Relaxed structures: Y3Ge2

Films of Y3Ge2 with (100) faces were cut to different thicknesses. Each has the bulk's composition, and bare surfaces. The in-plane lattice was held at the bulk's, and all atoms relaxed.

Y3Ge2 (P4/mbm), relaxed in PBEsol:
{"group": "P4/mbm", "cell": {"a": 7.511, "c": 4.19}, "sites": [["Ge", "4g", 0.1246, 0.3754, 0], ["Y", "2a", 0, 0, 0], ["Y", "4h", 0.1727, 0.6727, 0.5]]}

Y3Ge2 (P4/mbm), relaxed in r2SCAN+D3(BJ):
{"group": "P4/mbm", "cell": {"a": 7.549, "c": 4.233}, "sites": [["Ge", "4g", 0.125, 0.375, 0], ["Y", "2a", 0, 0, 0], ["Y", "4h", 0.1724, 0.6724, 0.5]]}

The (100) surface of Y3Ge2 (P4/mbm), 3.8 Å film, relaxed in r2SCAN:
5
Lattice="7.5852 0 0 0 4.2587 0 0 0 15.5945" pbc="T T F"
Y 4.775 2.129 6.444
Ge 2.799 0 6.991
Y 0 0 7.797
Ge 4.786 0 8.604
Y 2.81 2.129 9.151

The (100) surface of Y3Ge2 (P4/mbm), 3.8 Å film, relaxed in PBEsol:
5
Lattice="7.5109 0 0 0 4.1897 0 0 0 15.5945" pbc="T T F"
Y 4.796 2.095 6.489
Ge 2.783 0 6.968
Y 0 0 7.797
Ge 4.728 0 8.627
Y 2.715 2.095 9.105

The (100) surface of Y3Ge2 (P4/mbm), 3.8 Å film, relaxed in r2SCAN+D3(BJ):
5
Lattice="7.549 0 0 0 4.2337 0 0 0 15.5945" pbc="T T F"
Y 4.753 2.117 6.429
Ge 2.787 0 6.989
Y 0 0 7.797
Ge 4.762 0 8.606
Y 2.796 2.117 9.166

The (100) surface of Y3Ge2 (P4/mbm), 7.5 Å film, relaxed in r2SCAN:
10
Lattice="7.5852 0 0 0 4.2587 0 0 0 19.3496" pbc="T T F"
Y 4.811 2.129 6.638
Ge 2.958 0 7.047
Y 0.121 0 7.526
Ge 4.76 0 8.847
Y 2.521 2.129 9.253
Y 6.313 2.129 10.097
Ge 0.967 0 10.502
Y 3.914 0 11.824
Ge 6.75 0 12.303
Y 1.019 2.129 12.712

The (100) surface of Y3Ge2 (P4/mbm), 7.5 Å film, relaxed in PBEsol:
10
Lattice="7.5109 0 0 0 4.1897 0 0 0 19.3496" pbc="T T F"
Y 4.79 2.095 6.674
Ge 2.917 0 7.05
Y 0.104 0 7.574
Ge 4.718 0 8.854
Y 2.493 2.095 9.235
Y 6.248 2.095 10.114
Ge 0.963 0 10.495
Y 3.859 0 11.776
Ge 6.673 0 12.3
Y 1.035 2.095 12.675

The (100) surface of Y3Ge2 (P4/mbm), 7.5 Å film, relaxed in r2SCAN+D3(BJ):
10
Lattice="7.549 0 0 0 4.2337 0 0 0 19.3496" pbc="T T F"
Y 4.796 2.117 6.63
Ge 2.941 0 7.046
Y 0.115 0 7.528
Ge 4.738 0 8.844
Y 2.509 2.117 9.25
Y 6.284 2.117 10.1
Ge 0.963 0 10.505
Y 3.889 0 11.822
Ge 6.715 0 12.303
Y 1.021 2.117 12.72

The (100) surface of Y3Ge2 (P4/mbm), 11.3 Å film, relaxed in r2SCAN:
15
Lattice="7.5852 0 0 0 4.2587 0 0 0 23.1047" pbc="T T F"
Y 4.922 2.129 6.59
Ge 3.057 0 6.984
Y 0.171 0 7.607
Ge 4.889 0 8.751
Y 2.534 2.129 9.158
Y 6.361 2.129 10.218
Ge 0.966 0 10.532
Y 3.793 0 11.552
Ge 6.619 0 12.573
Y 1.224 2.129 12.887
Y 5.051 2.129 13.946
Ge 2.696 0 14.354
Y 7.414 0 15.497
Ge 4.528 0 16.12
Y 2.664 2.129 16.515

The (100) surface of Y3Ge2 (P4/mbm), 11.3 Å film, relaxed in PBEsol:
15
Lattice="7.5109 0 0 0 4.1897 0 0 0 23.1047" pbc="T T F"
Y 4.898 2.095 6.642
Ge 3.019 0 7.005
Y 0.164 0 7.67
Ge 4.836 0 8.78
Y 2.507 2.095 9.174
Y 6.289 2.095 10.238
Ge 0.948 0 10.555
Y 3.755 0 11.552
Ge 6.563 0 12.549
Y 1.222 2.095 12.866
Y 5.004 2.095 13.93
Ge 2.675 0 14.324
Y 7.347 0 15.435
Ge 4.492 0 16.1
Y 2.613 2.095 16.463

The (100) surface of Y3Ge2 (P4/mbm), 11.3 Å film, relaxed in r2SCAN+D3(BJ):
15
Lattice="7.549 0 0 0 4.2337 0 0 0 23.1047" pbc="T T F"
Y 4.9 2.117 6.592
Ge 3.033 0 6.997
Y 0.162 0 7.613
Ge 4.859 0 8.759
Y 2.517 2.117 9.169
Y 6.327 2.117 10.222
Ge 0.956 0 10.543
Y 3.775 0 11.552
Ge 6.593 0 12.562
Y 1.222 2.117 12.883
Y 5.032 2.117 13.936
Ge 2.69 0 14.346
Y 7.387 0 15.491
Ge 4.516 0 16.107
Y 2.649 2.117 16.513
